Relaxed structures: Ba3ScAlO6

The Al and Sc atoms of Ba3ScAlO6 were arranged in different patterns on the sites that they share. All patterns used one cell of 22 atoms with 4 of these sites, and the atoms and the lattice relaxed.

Ba3ScAlO6 (Cmcm), relaxed in HSE06 (VASP):
{"group": "Cmcm", "cell": {"a": 5.651, "b": 21.505, "c": 5.651}, "sites": [["Al", "4c", 0, 0.1447, 0.25], ["Ba", "4c", 0, 0.0668, 0.75], ["Ba", "4c", 0, 0.2497, 0.75], ["Ba", "4c", 0, 0.4312, 0.75], ["O", "4c", 0, 0.0606, 0.25], ["O", "4c", 0, 0.4425, 0.25], ["O", "16h", 0.2375, 0.1631, 0.0125], ["Sc", "4c", 0, 0.3523, 0.25]]}

Ba3ScAlO6 (Cmcm), relaxed in PBEsol (VASP):
{"group": "Cmcm", "cell": {"a": 5.635, "b": 21.294, "c": 5.636}, "sites": [["Al", "4c", 0, 0.145, 0.25], ["Ba", "4c", 0, 0.0667, 0.75], ["Ba", "4c", 0, 0.2496, 0.75], ["Ba", "4c", 0, 0.4312, 0.75], ["O", "4c", 0, 0.0597, 0.25], ["O", "4c", 0, 0.4429, 0.25], ["O", "16h", 0.2379, 0.1632, 0.0121], ["Sc", "4c", 0, 0.352, 0.25]]}

Ba3ScAlO6 (Cmmm), relaxed in PBEsol (VASP):
{"group": "Cmmm", "cell": {"a": 5.634, "b": 21.321, "c": 5.632}, "sites": [["Al", "4i", 0, 0.1047, 0], ["Ba", "2b", 0, 0.5, 0], ["Ba", "2d", 0, 0, 0.5], ["Ba", "4i", 0, 0.3166, 0], ["Ba", "4j", 0, 0.1812, 0.5], ["O", "4i", 0, 0.19, 0], ["O", "4j", 0, 0.3067, 0.5], ["O", "16r", 0.2385, 0.0869, 0.2384], ["Sc", "4j", 0, 0.3975, 0.5]]}

Ba3ScAlO6 (Cmmm), relaxed in r2SCAN (VASP):
{"group": "Cmmm", "cell": {"a": 5.663, "b": 21.564, "c": 5.662}, "sites": [["Al", "4i", 0, 0.1049, 0], ["Ba", "2b", 0, 0.5, 0], ["Ba", "2d", 0, 0, 0.5], ["Ba", "4i", 0, 0.3165, 0], ["Ba", "4j", 0, 0.1814, 0.5], ["O", "4i", 0, 0.1889, 0], ["O", "4j", 0, 0.307, 0.5], ["O", "16r", 0.2376, 0.0872, 0.2375], ["Sc", "4j", 0, 0.3973, 0.5]]}

Ba3ScAlO6 (I4mm), relaxed in HSE06 (VASP):
{"group": "I4mm", "cell": {"a": 4.004, "c": 21.621}, "sites": [["Al", "2a", 0, 0, 0.3949], ["Ba", "2a", 0, 0, 0.0003], ["Ba", "2a", 0, 0, 0.1875], ["Ba", "2a", 0, 0, 0.8221], ["O", "2a", 0, 0, 0.3129], ["O", "2a", 0, 0, 0.6964], ["O", "4b", 0, 0.5, 0.0848], ["O", "4b", 0, 0.5, 0.4124], ["Sc", "2a", 0, 0, 0.6045]]}

Ba3ScAlO6 (I4mm), relaxed in PBEsol (VASP):
{"group": "I4mm", "cell": {"a": 3.99, "c": 21.42}, "sites": [["Al", "2a", 0, 0, 0.3955], ["Ba", "2a", 0, 0, 0.0006], ["Ba", "2a", 0, 0, 0.1874], ["Ba", "2a", 0, 0, 0.8219], ["O", "2a", 0, 0, 0.312], ["O", "2a", 0, 0, 0.6969], ["O", "4b", 0, 0.5, 0.0846], ["O", "4b", 0, 0.5, 0.4126], ["Sc", "2a", 0, 0, 0.6045]]}

Ba3ScAlO6 (I4mm), relaxed in r2SCAN (VASP):
{"group": "I4mm", "cell": {"a": 4.013, "c": 21.659}, "sites": [["Al", "2a", 0, 0, 0.3953], ["Ba", "2a", 0, 0, 0.0002], ["Ba", "2a", 0, 0, 0.1874], ["Ba", "2a", 0, 0, 0.8217], ["O", "2a", 0, 0, 0.3132], ["O", "2a", 0, 0, 0.6965], ["O", "4b", 0, 0.5, 0.0849], ["O", "4b", 0, 0.5, 0.4123], ["Sc", "2a", 0, 0, 0.6044]]}
